Crystal record: PbGe13 (I-4m2)

This crystal was modelled from SnGe13 (I-4m2; itself made from Ge by substitution) by replacing Sn by Pb.

How was it computed?
Our DFT code relaxed the cell in r2SCAN, with our DFT code's soft PAW datasets, plane waves to 500 eV, Gaussian smearing of 0.1 eV. A copy was also relaxed with PBEsol (our DFT code).

Computing times, on virtual CPUs of a shared AMD EPYC server
Method | k-points | One run
r2SCAN (our DFT code) | 8×8×8 | 2.8 min on 2 CPUs
PBEsol (our DFT code) | 8×8×8 | 94 s on 2 CPUs
MVS (VASP) | 8×8×8 | not given
rSCAN (VASP) | 8×8×8 | not given
HSE06 (our DFT code) | 8×8×8 | 2.9 min on 16 CPUs
One run is the wall time to compute the 14-atom cell from scratch, at fixed geometry with those k-points, plus any analysis of its bands, orbitals and charges, which differs between methods.

For the thermal conductivity, force constants were fitted to randomly displaced supercells, with k-meshes of their own, for the phonons' Boltzmann equation with three-phonon, four-phonon and isotope scattering. The crystal is perfect, ordered and at its 0 K volume, and conduction and scattering by electrons are left out. With r2SCAN or PBEsol, half of about 90 measured crystals came within a fifth and nine in ten within a factor of 2, not counting the softest and most anharmonic, for which no value is given. Where a gap was too narrow for Born charges, long-range dipole forces are left out, which in tests changed a value by up to about 10%. A random alloy can conduct several times less than an ordered one, and tens of times less if its masses differ widely. A learned potential lacks long-range dipole forces, and is typically 10 to 25% from DFT.

What does the calculation predict?
Property | r2SCAN | PBEsol
Formation energy (eV/atom) | 0.060 | 0.064
Volume per atom (Å³) | 24.01 | 24.02
Mean lattice thermal conductivity at 300 K (W/(m K)) | 17.1 | 12.0
Bulk modulus (GPa) | n/a | 61

It has no band gap in r2SCAN, and the states at the Fermi level are mainly Ge p and Ge s. It has none in HSE06 either. MVS in the program VASP disagrees on the band gap, giving 0.70 eV.

What is known of its stability?
At 0 K, r2SCAN finds no imaginary vibration at the zone centre. In r2SCAN it is unstable against its elements.

Where are the atoms?
The crystal is tetragonal (I-4m2). Its primitive cell in POSCAR format:
PbGe13
1.0
0 -4.0721 0
-4.0721 0 0
2.036 -2.036 -20.2748
Ge Pb
13 1
Direct
0.7154 0.2846 0.5692
0.1808 0.3192 0.6385
0.1461 0.8539 0.7078
0.6115 0.8885 0.7771
0.5767 0.4233 0.8467
0.0423 0.4577 0.9154
0.4577 0.0423 0.0846
0.4233 0.5767 0.1533
0.8885 0.6115 0.2229
0.8539 0.1461 0.2922
0.3192 0.1808 0.3615
0.2846 0.7154 0.4308
0.75 0.75 0.5
0 0 0